WAg2Cu (P4/mmm)

WAg2Cu was built from WPt2Cu (P4/mmm) by replacing Pt by Ag.

How was it computed?
Our DFT code relaxed the cell in PBEsol, with our DFT code's soft PAW datasets, plane waves to 420 eV, Gaussian smearing of 0.1 eV. A copy was also relaxed with the machine-learned potential SevenNet-l3i5.

Computing times, on virtual CPUs of a shared AMD EPYC server
Method | k-points | One run
PBEsol (our DFT code) | 13×13×5 | 18 s on 1 CPU
r2SCAN (our DFT code) | 13×13×5 | 36 s on 1 CPU
mBEEF (VASP) | 13×13×5 | not given
HSE06 (our DFT code) | 11×11×4 | 35 s on 4 CPUs
SevenNet-l3i5 | n/a | under 1 s on 1 CPU
One run is the wall time to compute the 4-atom cell from scratch, at fixed geometry with those k-points, plus any analysis of its bands, orbitals and charges, which differs between methods.

The plasma energy is the unscreened one, from the bands' slopes on the Fermi surface, which was sampled on a fine grid of its own, and not on the k-mesh. It is not the plasmon's energy, which is shifted by transitions between bands. Among metals that have been measured, Drude fits to optical data mostly come within 10% of such values for simple and noble metals. They are up to about 40% lower for transition metals and their compounds, and lower still for strongly correlated ones. The mean over directions is a root mean square, and can be far from the value in any one direction: here the values in the basal plane and along c differ by a factor of up to 1.5. Spin-orbit coupling can matter with W: in tests on metals with 5d elements, it lowered the plasma energy by 5% typically and 17% at most. The product ρλ of resistivity and mean free path follows from the Fermi surface alone, which was sampled on a fine grid of its own, and not on the k-mesh. It assumes one mean free path λ for all electrons, and gives neither ρ nor λ by itself. The smaller it is, the less resistivity a thin film's or wire's surfaces add. As a guide to real films it is rough: among metals that have been measured, fits to resistivity against thickness match it for some, and are larger for most, at times tenfold. The mean over directions is a harmonic one, and can be far from the value in any one direction: here the values in the basal plane and along c differ by a factor of up to 1.9. Spin-orbit coupling can matter with W: in tests on W and Pt, it raised ρλ by 10 to 25%.

What does the calculation predict?
Method | Formation energy (eV/atom) | Volume per atom (Å³) | Drude plasma energy (mean over directions), in eV | Resistivity times mean free path, ρλ (mean over directions), in 10⁻¹⁶ Ω m²
PBEsol | 0.403 | 14.94 | 5.98 | 9.52
SevenNet-l3i5 | 0.445 | 15.43 | n/a | n/a

It has no band gap in PBEsol. It has none in HSE06 either. With a finer grid through the Fermi surface, PBEsol gives a Drude plasma energy (mean over directions) of 5.86 eV.

What is known of its stability?
At 0 K, PBEsol finds an imaginary vibration in a supercell of 288 atoms, which may only come from too few k-points, though PBEsol in the program VASP finds no imaginary vibration at the zone centre. In PBEsol it is unstable against its elements.

Where are the atoms?
The crystal is tetragonal (P4/mmm). Its primitive cell in extended XYZ format, in Å:
4
Lattice="2.7041 0 0 0 2.7041 0 0 0 8.1715" pbc="T T T"
Cu 0 0 4.086
W 0 0 0
Ag 1.352 1.352 2.179
Ag 1.352 1.352 5.992